Computed properties of Ba2Ir2RhAuB4 (C222)

This crystal was built from BaIrRhB2 (I-4m2) by replacing 50% of the Rh by Co in an ordered pattern, then replacing Co by Au.

Our DFT code relaxed the cell in r2SCAN, with our DFT code's soft PAW datasets, plane waves to 500 eV, Gaussian smearing of 0.1 eV. A copy was also relaxed with the hybrid HSE06 (our DFT code), PBEsol (our DFT code) and the machine-learned potential PET-OMat-S.

Computing times, on virtual CPUs of a shared AMD EPYC server
Method | k-points | One run
r2SCAN (our DFT code) | 6×6×6 | 1.8 min on 1 CPU
PBEsol (our DFT code) | 6×6×6 | 70 s on 1 CPU
r2SCAN+rVV10 (our DFT code) | 6×6×6 | 83 s on 1 CPU
SCAN+rVV10 (VASP) | 6×6×6 | not given
HSE06 (our DFT code) | 6×6×6 | 2.2 min on 6 CPUs
PET-OMat-S | n/a | under 1 s on 1 CPU
One run is the wall time to compute the 10-atom cell from scratch, at fixed geometry with those k-points, plus any analysis of its bands, orbitals and charges, which differs between methods.

HSE06 tends to make a metal's bands too wide and its moments too large, so a GGA is often nearer to measurement. The density of states is a broadened average over interpolated bands, and can be 20% or more from the value at the Fermi level itself.

data_Ba2Ir2RhAuB4
_symmetry_space_group_name_H-M 'C222'
_symmetry_Int_Tables_number 21
_cell_length_a 5.487
_cell_length_b 11.818
_cell_length_c 5.485
_cell_angle_alpha 90
_cell_angle_beta 90
_cell_angle_gamma 90
loop_
_atom_site_label
_atom_site_fract_x
_atom_site_fract_y
_atom_site_fract_z
B1 0.2349 0.0792 0.2352
Au1 0 0.5 0.5
Rh1 0 0 0
Ba1 0.25 0.75 0.2479
Ir1 0 0 0.5
Ir2 0 0.5 0

At 0 K, r2SCAN finds no imaginary vibration at the zone centre.

Property | Method and value
Formation energy (eV/atom) | r2SCAN gives −0.376, HSE06 gives −0.358, PBEsol gives −0.305, PET-OMat-S gives −0.291
Volume per atom (Å³) | r2SCAN gives 17.78, HSE06 gives 17.65, PBEsol gives 17.24, PET-OMat-S gives 18.18
Bulk modulus (GPa) | HSE06 gives 101, PBEsol gives 102, PET-OMat-S gives 93
Density of states at E_F (states/eV per atom) | r2SCAN gives 0.34, HSE06 gives 0.27, PBEsol gives 0.35
Shear modulus (GPa) | HSE06 gives 63, PBEsol gives 62, PET-OMat-S gives 52
Debye temperature from elasticity (K) | HSE06 gives 329, PBEsol gives 324, PET-OMat-S gives 301

It has no band gap in r2SCAN. It has none in HSE06 either.